Relaxed structures: Na2UO3

Films of Na2UO3 with (010) faces were cut to different thicknesses. Each has the bulk's composition, and bare surfaces. Indices refer to the conventional cell of the ordered crystal (C2/m). On the cubic axes of the simpler crystal in which Na and U aren't told apart, (010) is of the type {110}. The in-plane lattice was held at the bulk's, and all atoms relaxed.

The (010) surface of Na2UO3 (C2/m), 5.1 Å film, spin-polarized, relaxed in PBEsol:
12
Lattice="5.8939 0 0 -2.0627 5.5926 0 0 0 16.7159" pbc="T T F"
U 0 0 6.671
O 4.327 1.106 6.714
O -0.496 4.487 6.714
Na 1.916 2.796 6.766
Na 2.947 0 8.358
O 0.837 1.202 8.358
Na -1.031 2.796 8.358
O 2.995 4.39 8.358
Na 1.916 2.796 9.949
U 0 0 10.045
O 4.327 1.106 10.002
O -0.496 4.487 10.002

The (010) surface of Na2UO3 (C2/m), 5.1 Å film, spin-polarized, relaxed in r2SCAN:
12
Lattice="5.8644 -0.0141 0 -2.0658 5.6324 0 0 0 16.7159" pbc="T T F"
U 0 0 6.658
O 4.285 1.118 6.71
O -0.487 4.5 6.71
Na 1.899 2.809 6.851
Na 2.932 -0.007 8.358
O 0.858 1.233 8.358
Na -1.033 2.816 8.358
O 2.94 4.385 8.358
Na 1.899 2.809 9.865
O 4.285 1.118 10.006
O -0.487 4.5 10.006
U 0 0 10.058

The (010) surface of Na2UO3 (C2/m), 10.2 Å film, spin-polarized, relaxed in PBEsol:
24
Lattice="5.8939 0 0 -2.0627 5.5926 0 0 0 21.8206" pbc="T T F"
U 0 0 6.67
O 4.311 1.113 6.739
Na 1.916 2.796 6.746
O -0.48 4.48 6.739
Na -1.031 2.796 8.24
Na 2.947 0 8.297
O 0.85 1.199 8.339
O 2.981 4.393 8.339
Na 1.916 2.796 9.955
U 0 0 10.069
O 4.123 1.353 10.242
O -0.292 4.239 10.242
O 0.739 1.443 11.578
O 3.092 4.149 11.578
U -1.031 2.796 11.751
Na 2.947 0 11.866
O 4.012 1.597 13.482
Na 1.916 2.796 13.524
O -0.181 3.996 13.482
Na 0 0 13.581
Na 2.947 0 15.074
O 0.552 1.683 15.082
O 3.28 3.909 15.082
U -1.031 2.796 15.151

The (010) surface of Na2UO3 (C2/m), 10.2 Å film, spin-polarized, relaxed in r2SCAN:
24
Lattice="5.8644 -0.0141 0 -2.0658 5.6324 0 0 0 21.8206" pbc="T T F"
U 0 0 6.618
O 4.271 1.125 6.704
O -0.472 4.494 6.704
Na 1.899 2.809 6.846
Na -1.033 2.816 8.218
Na 2.932 -0.007 8.274
O 0.859 1.217 8.298
O 2.94 4.401 8.298
Na 1.899 2.809 9.96
U 0 0 10.053
O 4.091 1.351 10.223
O -0.293 4.267 10.223
O 0.74 1.451 11.597
O 3.058 4.167 11.597
U -1.033 2.816 11.768
Na 2.932 -0.007 11.86
O 3.973 1.585 13.523
Na 1.899 2.809 13.546
O -0.174 4.033 13.523
Na 0 0 13.602
Na 2.932 -0.007 14.975
O 0.561 1.677 15.116
O 3.238 3.941 15.116
U -1.033 2.816 15.203

The (010) surface of Na2UO3 (C2/m), 15.3 Å film, spin-polarized, relaxed in PBEsol:
36
Lattice="5.8939 0 0 -2.0627 5.5926 0 0 0 26.9252" pbc="T T F"
U 0 0 6.671
O 4.312 1.114 6.741
Na 1.916 2.796 6.745
O -0.481 4.479 6.741
Na -1.031 2.796 8.243
Na 2.947 0 8.29
O 0.857 1.207 8.339
O 2.974 4.386 8.339
Na 1.916 2.796 9.947
U 0 0 10.056
O 4.132 1.356 10.237
O -0.301 4.237 10.237
O 0.742 1.432 11.596
O 3.089 4.16 11.596
Na 2.947 0 11.849
U -1.031 2.796 11.762
Na 0 0 13.463
O 3.983 1.594 13.463
Na 1.916 2.796 13.463
O -0.151 3.999 13.463
Na 2.947 0 15.076
U -1.031 2.796 15.163
O 0.742 1.432 15.329
O 3.089 4.16 15.329
O 4.132 1.356 16.688
O -0.301 4.237 16.688
U 0 0 16.869
Na 1.916 2.796 16.978
Na 2.947 0 18.635
O 0.857 1.207 18.586
O 2.974 4.386 18.586
Na -1.031 2.796 18.682
O 4.312 1.114 20.184
Na 1.916 2.796 20.18
O -0.481 4.479 20.184
U 0 0 20.254

The (010) surface of Na2UO3 (C2/m), 15.3 Å film, spin-polarized, relaxed in r2SCAN:
36
Lattice="5.8644 -0.0141 0 -2.0658 5.6324 0 0 0 26.9252" pbc="T T F"
U 0 0 6.576
O 4.271 1.126 6.663
O -0.472 4.492 6.663
Na 1.899 2.809 6.795
Na 2.932 -0.007 8.223
Na -1.033 2.816 8.171
O 0.866 1.218 8.255
O 2.932 4.4 8.255
Na 1.899 2.809 9.916
U 0 0 10.005
O 4.094 1.357 10.185
O -0.295 4.261 10.185
O 0.744 1.452 11.591
O 3.055 4.166 11.591
U -1.033 2.816 11.731
Na 2.932 -0.007 11.835
Na 0 0 13.463
O 3.971 1.601 13.463
Na 1.899 2.809 13.463
O -0.172 4.017 13.463
Na 2.932 -0.007 15.09
U -1.033 2.816 15.194
O 0.744 1.452 15.334
O 3.055 4.166 15.334
O 4.094 1.357 16.74
O -0.295 4.261 16.74
U 0 0 16.92
Na 1.899 2.809 17.009
Na 2.932 -0.007 18.703
O 0.866 1.218 18.671
O 2.932 4.4 18.671
Na -1.033 2.816 18.754
Na 1.899 2.809 20.13
U 0 0 20.349
O 4.271 1.126 20.263
O -0.472 4.492 20.263
